Computed properties of CaSnC2O6 (R-3)

The starting structure is a calculated one from the Alexandria database (agm004972963).

We optimised the atoms and lattice with plane-wave HSE06 in VASP, keeping the symmetry. We then ran G0W0@HSE06 (VASP) on the result. For comparison we relaxed it with r2SCAN (VASP).

Computing times, on virtual CPUs of a shared Intel Xeon server
Method | k-points | One run
HSE06 (VASP) | 3×3×3 | not given
r2SCAN (VASP) | 6×6×6 | not given
SCAN (GPAW) | 6×6×6 | 17 min on 2 CPUs
MGGAC (VASP) | 6×6×6 | not given
Hartree-Fock (VASP) | 3×3×3 | not given
G0W0@HSE06 (VASP) | 2×2×2 | not given
QSGW (VASP) | 2×2×2 | not given
G0W0+BSE (VASP) | 6×6×6 | not given
One run is the wall time to compute the 10-atom cell from scratch, at fixed geometry with those k-points, plus any analysis of its bands, orbitals and charges, which differs between methods. Semilocal runs correct the energies, forces and stresses of HSE06 (VASP) for a coarse k-mesh, and a single run's time leaves them out. The time of a method with +BSE in its name includes its semilocal bands and screening, but not the run whose gap it borrows.

A machine-learned potential finds that this structure, once disturbed, distorts and gains at least 11 meV per atom. The G0W0@HSE06 gap is rough, as its basis and k-mesh aren't fully converged. The formation energy's elemental references include diamond-cubic C. The HSE06 k-mesh is coarse, which can put its gap about 0.05 eV off.

The crystal is trigonal, R-3 (No. 148, hexagonal axes), with a = 5.110 Å, c = 17.711 Å. Its sites are C 6c (0, 0, 0.2532); O 18f (0.2617, 0.0215, 0.2529); Ca 3a (0, 0, 0); Sn 3b (0, 0, 1/2).

At 0 K, PBEsol in the program VASP finds no imaginary vibration at the zone centre, though local-orbital LDA in the program SIESTA finds it unstable, with imaginary vibration at the zone centre (down to 39i cm⁻¹).

Property | HSE06 | G0W0@HSE06 | r2SCAN
Band gap (eV) | 4.78 | 5.99 | 3.94
Formation energy (eV/atom) | −1.833 | n/a | −1.899
Volume per atom (Å³) | 13.35 | n/a | 13.20
Harmonic-mean electron mass (m_e) | 1.128 | n/a | 1.158
Harmonic-mean hole mass (m_e) | 2.88 | n/a | 2.58

QSGW tends to overestimate gaps. The self-consistent QSGW in the program VASP gives a band gap of 6.66 eV. Hartree-Fock typically makes a semiconductor's gap 5.9 eV too wide. Hartree-Fock in the program VASP disagrees on the band gap, giving 11.30 eV. Excitons were added by the Bethe-Salpeter equation (G0W0+BSE, in VASP), on PBEsol bands moved rigidly to the gap of G0W0@HSE06. In tests, such excitons' binding energies lay up to 35% above those of published calculations. The ions are held still. In a polar crystal their screening weakens the real binding, at times severalfold if it is well under 1 eV. The equation's k-mesh and limited bands can put its refractive index 5% off, or 10% near the absorption edge. Too narrow a borrowed gap puts the excitons too low by as much, and an index too high. In G0W0+BSE, the lowest direct exciton's binding energy is 0.95 eV, the lowest bright exciton's energy is 5.20 eV and the mean refractive index at 589 nm is 1.91. The binding energy counts from the smallest direct gap, and that exciton is dark or weak.